Relaxed structures: BaS

Biaxial strain was applied to BaS in the (001) plane. Positive strain is tensile. The atoms and the rest of the lattice relaxed, so that the only stress is the imposed one.

BaS (Fm-3m), +0.5% biaxial strain in the (001) plane, relaxed in PBEsol (VASP):
{"group": "I4/mmm", "cell": {"a": 4.521, "c": 6.352}, "sites": [["Ba", "2a", 0, 0, 0], ["S", "2b", 0, 0, 0.5]]}

BaS (Fm-3m), +1% biaxial strain in the (001) plane, relaxed in PBEsol (VASP):
{"group": "I4/mmm", "cell": {"a": 4.544, "c": 6.342}, "sites": [["Ba", "2a", 0, 0, 0], ["S", "2b", 0, 0, 0.5]]}

BaS (Fm-3m), +1.5% biaxial strain in the (001) plane, relaxed in PBEsol (VASP):
{"group": "I4/mmm", "cell": {"a": 4.566, "c": 6.332}, "sites": [["Ba", "2a", 0, 0, 0], ["S", "2b", 0, 0, 0.5]]}

BaS (Fm-3m), +1.5% biaxial strain in the (001) plane, other dimensions held, relaxed in PBEsol (VASP):
{"group": "I4/mmm", "cell": {"a": 4.566, "c": 6.362}, "sites": [["Ba", "2a", 0, 0, 0], ["S", "2b", 0, 0, 0.5]]}
